Relaxed structures: PbCd4Te5

Films of PbCd4Te5 with (100) faces were cut to different thicknesses. Each has the bulk's composition, and bare surfaces. Indices refer to the conventional cell of the ordered crystal (Imm2). The in-plane lattice was held at the bulk's, and all atoms relaxed.

The (100) surface of PbCd4Te5 (Imm2), 4.6 Å film, relaxed in HSE06:
20
Lattice="6.6693 0 0 0 24.1583 0 0 0 15.3103" pbc="T T F"
Pb 3.585 12.079 6.035
Te 1.868 9.542 6.261
Te 1.868 14.616 6.261
Te 1.911 4.782 6.371
Te 1.911 19.377 6.371
Te 1.697 0 6.663
Cd 3.044 2.383 7.341
Cd 3.049 7.193 7.263
Cd 3.049 16.965 7.263
Cd 3.044 21.775 7.341
Cd 6.384 4.886 8.047
Cd 6.379 9.696 7.969
Cd 6.379 14.463 7.969
Cd 6.384 19.273 8.047
Te 5.032 12.079 8.647
Te 5.246 7.297 8.94
Te 5.246 16.861 8.94
Te 5.203 2.537 9.049
Te 5.203 21.621 9.049
Pb 0.251 0 9.275

The (100) surface of PbCd4Te5 (Imm2), 4.6 Å film, relaxed in PBEsol:
20
Lattice="6.5829 0 0 0 23.908 0 0 0 15.3103" pbc="T T F"
Pb 3.561 11.954 6.081
Te 1.842 9.436 6.261
Te 1.842 14.472 6.261
Te 1.884 4.734 6.354
Te 1.884 19.174 6.354
Te 1.683 0 6.613
Cd 3 2.36 7.343
Cd 3.003 7.113 7.283
Cd 3.003 16.795 7.283
Cd 3 21.548 7.343
Cd 6.295 4.841 8.027
Cd 6.291 9.594 7.968
Cd 6.291 14.314 7.968
Cd 6.295 19.067 8.027
Te 4.975 11.954 8.697
Te 5.134 2.518 9.049
Te 5.176 7.22 8.957
Te 5.176 16.688 8.957
Te 5.134 21.39 9.049
Pb 0.27 0 9.23

The (100) surface of PbCd4Te5 (Imm2), 4.6 Å film, relaxed in r2SCAN:
20
Lattice="6.6496 0 0 0 24.1905 0 0 0 15.3103" pbc="T T F"
Pb 3.602 12.095 6.056
Te 1.863 9.561 6.265
Te 1.863 14.629 6.265
Te 1.908 4.791 6.363
Te 1.908 19.399 6.363
Te 1.697 0 6.619
Cd 3.028 2.384 7.335
Cd 3.029 7.206 7.276
Cd 3.029 16.985 7.276
Cd 3.028 21.807 7.335
Cd 6.353 4.889 8.034
Cd 6.353 9.712 7.976
Cd 6.353 14.479 7.976
Cd 6.353 19.301 8.034
Te 5.022 12.095 8.691
Te 5.233 7.304 8.947
Te 5.233 16.886 8.947
Te 5.187 2.534 9.045
Te 5.187 21.656 9.045
Pb 0.277 0 9.254

The (100) surface of PbCd4Te5 (Imm2), 6.9 Å film, relaxed in HSE06:
30
Lattice="6.6693 0 0 0 24.1583 0 0 0 17.6205" pbc="T T F"
Pb 3.6 12.079 6.16
Te 1.935 0 6.32
Te 1.651 4.912 6.371
Te 1.693 9.708 6.386
Te 1.693 14.45 6.386
Te 1.651 19.246 6.371
Cd 3.007 2.526 6.99
Cd 3.001 7.29 6.994
Cd 3.001 16.868 6.994
Cd 3.007 21.632 6.99
Pb 0.066 0 8.81
Te 5.138 2.749 8.81
Cd 0.173 5.076 8.81
Te 5.168 7.43 8.81
Cd 0.242 9.839 8.81
Te 5.096 12.079 8.81
Cd 0.242 14.319 8.81
Te 5.168 16.729 8.81
Cd 0.173 19.082 8.81
Te 5.138 21.409 8.81
Cd 3.007 2.526 10.63
Cd 3.001 7.29 10.627
Cd 3.001 16.868 10.627
Cd 3.007 21.632 10.63
Te 1.651 4.912 11.25
Te 1.693 9.708 11.234
Te 1.693 14.45 11.234
Te 1.651 19.246 11.25
Te 1.935 0 11.301
Pb 3.6 12.079 11.461

The (100) surface of PbCd4Te5 (Imm2), 6.9 Å film, relaxed in PBEsol:
30
Lattice="6.5829 0 0 0 23.908 0 0 0 17.6205" pbc="T T F"
Pb 3.564 11.954 6.18
Te 1.908 0 6.349
Te 1.623 4.857 6.384
Te 1.652 9.604 6.39
Te 1.652 14.304 6.39
Te 1.623 19.051 6.384
Cd 2.945 7.215 7.047
Cd 2.945 16.693 7.047
Cd 2.954 2.497 7.067
Cd 2.954 21.411 7.067
Pb 0.049 0 8.81
Te 5.114 2.75 8.81
Cd 0.196 5.064 8.81
Te 5.12 7.38 8.81
Cd 0.258 9.747 8.81
Te 5.041 11.954 8.81
Cd 0.258 14.161 8.81
Te 5.12 16.528 8.81
Cd 0.196 18.844 8.81
Te 5.114 21.157 8.81
Cd 2.954 2.497 10.554
Cd 2.945 7.215 10.574
Cd 2.945 16.693 10.574
Cd 2.954 21.411 10.554
Te 1.623 4.857 11.237
Te 1.652 9.604 11.23
Te 1.652 14.304 11.23
Te 1.623 19.051 11.237
Te 1.908 0 11.271
Pb 3.564 11.954 11.441

The (100) surface of PbCd4Te5 (Imm2), 6.9 Å film, relaxed in r2SCAN:
30
Lattice="6.6496 0 0 0 24.1905 0 0 0 17.6205" pbc="T T F"
Pb 3.606 12.095 6.15
Te 1.931 0 6.334
Te 1.647 4.923 6.366
Te 1.684 9.724 6.376
Te 1.684 14.466 6.376
Te 1.647 19.268 6.366
Cd 2.98 2.531 7.029
Cd 2.978 7.305 7.019
Cd 2.978 16.885 7.019
Cd 2.98 21.659 7.029
Pb 0.043 0 8.81
Te 5.142 2.778 8.81
Cd 0.187 5.11 8.81
Te 5.165 7.46 8.81
Cd 0.259 9.866 8.81
Te 5.083 12.095 8.81
Cd 0.259 14.324 8.81
Te 5.165 16.73 8.81
Cd 0.187 19.081 8.81
Te 5.142 21.412 8.81
Cd 2.98 2.531 10.592
Cd 2.978 7.305 10.602
Cd 2.978 16.885 10.602
Cd 2.98 21.659 10.592
Te 1.684 9.724 11.244
Te 1.684 14.466 11.244
Te 1.931 0 11.286
Te 1.647 4.923 11.254
Te 1.647 19.268 11.254
Pb 3.606 12.095 11.47

The (100) surface of PbCd4Te5 (Imm2), 9.2 Å film, relaxed in HSE06:
40
Lattice="6.6693 0 0 0 24.1583 0 0 0 19.9308" pbc="T T F"
Te 1.961 0 6.19
Te 1.626 4.906 6.3
Pb 3.652 12.079 6.284
Te 1.626 19.252 6.3
Te 1.74 9.694 6.418
Te 1.74 14.464 6.418
Cd 2.925 2.523 7.026
Cd 2.925 21.635 7.026
Cd 2.95 7.245 7.096
Cd 2.95 16.913 7.096
Pb 6.631 0 8.55
Cd 0.101 5.017 8.665
Cd 0.149 9.689 8.734
Cd 0.149 14.469 8.734
Cd 0.101 19.141 8.665
Te 5.046 2.73 8.818
Te 5.046 21.428 8.818
Te 5.1 7.335 8.889
Te 5.206 12.079 8.915
Te 5.1 16.823 8.889
Te 1.872 0 11.016
Te 1.766 4.744 11.042
Te 1.766 19.414 11.042
Te 1.711 9.349 11.113
Te 1.711 14.809 11.113
Cd 3.483 2.39 11.197
Cd 3.483 21.768 11.197
Cd 3.435 7.062 11.266
Cd 3.435 17.097 11.266
Pb 3.296 12.079 11.381
Cd 6.285 4.834 12.835
Cd 6.285 19.325 12.835
Cd 6.26 9.556 12.904
Cd 6.26 14.602 12.904
Te 5.075 2.385 13.513
Te 5.075 21.773 13.513
Pb 0.317 0 13.647
Te 4.961 7.173 13.631
Te 4.961 16.985 13.631
Te 5.296 12.079 13.741

The (100) surface of PbCd4Te5 (Imm2), 9.2 Å film, relaxed in PBEsol:
40
Lattice="6.5829 0 0 0 23.908 0 0 0 19.9308" pbc="T T F"
Te 1.953 0 6.237
Te 1.596 4.854 6.324
Te 1.596 19.054 6.324
Te 1.701 9.603 6.439
Pb 3.631 11.954 6.355
Te 1.701 14.305 6.439
Cd 2.869 2.502 7.117
Cd 2.869 21.406 7.117
Cd 2.884 7.175 7.158
Cd 2.884 16.733 7.158
Pb 6.507 0 8.535
Cd 0.122 5.004 8.688
Cd 0.122 18.904 8.688
Te 5.009 2.735 8.844
Cd 0.157 9.604 8.756
Cd 0.157 14.304 8.756
Te 5.009 21.173 8.844
Te 5.042 7.282 8.904
Te 5.042 16.626 8.904
Te 5.138 11.954 8.989
Te 1.847 0 10.942
Te 1.751 4.672 11.027
Te 1.751 19.236 11.027
Te 1.718 9.219 11.087
Te 1.718 14.689 11.087
Cd 3.448 2.35 11.175
Cd 3.414 6.95 11.243
Cd 3.414 16.958 11.243
Cd 3.448 21.558 11.175
Pb 3.215 11.954 11.396
Cd 6.175 4.779 12.773
Cd 6.16 9.452 12.814
Cd 6.16 14.456 12.814
Cd 6.175 19.129 12.773
Te 4.992 2.351 13.491
Te 4.992 21.557 13.491
Pb 0.34 0 13.575
Te 4.887 7.1 13.606
Te 4.887 16.808 13.606
Te 5.245 11.954 13.694

The (100) surface of PbCd4Te5 (Imm2), 9.2 Å film, relaxed in r2SCAN:
40
Lattice="6.6496 0 0 0 24.1905 0 0 0 19.9308" pbc="T T F"
Te 1.968 0 6.21
Te 1.619 4.923 6.293
Pb 3.672 12.095 6.31
Te 1.619 19.267 6.293
Te 1.731 9.723 6.423
Te 1.731 14.468 6.423
Cd 2.889 2.537 7.069
Cd 2.918 7.265 7.125
Cd 2.918 16.925 7.125
Cd 2.889 21.654 7.069
Pb 6.574 0 8.528
Cd 0.116 5.057 8.67
Cd 0.116 19.134 8.67
Te 5.05 2.765 8.812
Cd 0.163 9.717 8.754
Cd 0.163 14.473 8.754
Te 5.05 21.426 8.812
Te 5.092 7.365 8.891
Te 5.092 16.826 8.891
Te 5.19 12.095 8.968
Te 1.865 0 10.963
Te 1.767 4.73 11.04
Te 1.767 19.46 11.04
Te 1.725 9.33 11.119
Te 1.725 14.86 11.119
Cd 3.488 2.378 11.177
Cd 3.488 21.812 11.177
Cd 3.441 7.038 11.261
Cd 3.441 17.152 11.261
Pb 3.249 12.095 11.403
Cd 6.243 4.83 12.806
Cd 6.243 19.361 12.806
Cd 6.214 9.559 12.861
Cd 6.214 14.632 12.861
Te 5.055 2.373 13.507
Te 5.055 21.818 13.507
Pb 0.347 0 13.621
Te 4.944 7.172 13.637
Te 4.944 17.018 13.637
Te 5.293 12.095 13.721
